Crystal record: KCuMnS2 (I-4m2)

The starting structure is that of KLiMnS2 (I-4m2), with Li replaced by Cu.

How was it computed?
The geometry is from PBEsol (VASP, 500 eV cutoff) under symmetry constraints. Values from the machine-learned potential MACE-MPA-0 follow a separate relaxation.

Computing times, on virtual CPUs of a shared server
Method | k-points | One run
PBEsol (VASP) | 7×7×7 | 5 min on 1 CPU
MACE-MPA-0 | n/a | under 1 s on 1 CPU
One run is the wall time to compute the 5-atom cell from scratch, at fixed geometry with those k-points, plus any analysis of its bands, orbitals and charges, which differs between methods.

The formation energy's elemental references include antiferromagnetic fcc Mn and the S8 molecule. The spins were started parallel, and another order may lie lower.

Where are the atoms?
The crystal is tetragonal, I-4m2 (No. 119), with a = 3.880 Å, c = 13.116 Å. Its sites are S 4e (0, 0, 0.3556); K 2a (0, 0, 0); Mn 2c (0, 1/2, 1/4); Cu 2d (1/2, 0, 1/4).

What does the calculation predict?
Band gap (eV): PBEsol gives 0.16
Formation energy (eV/atom): PBEsol gives −0.715, MACE-MPA-0 gives −0.732
Spin moment per atom (μB): PBEsol gives 1.00
Volume per atom (Å³): PBEsol gives 19.75, MACE-MPA-0 gives 21.69
Bulk modulus (GPa): PBEsol gives 40, MACE-MPA-0 gives 27
Shear modulus (GPa): PBEsol gives 20, MACE-MPA-0 gives 11
Debye temperature from elasticity (K): PBEsol gives 283, MACE-MPA-0 gives 213
Highest TO phonon at Γ (cm⁻¹): PBEsol gives 283, MACE-MPA-0 gives 253

The PBEsol gap is so narrow that the bands may be crossed or inverted.

What has been measured?
A sample of this composition has been made, with a cell that fits I4/mmm (quoted by Sun et al., 2022).

What is known of its stability?
At 0 K, PBEsol finds no imaginary vibration at the zone centre.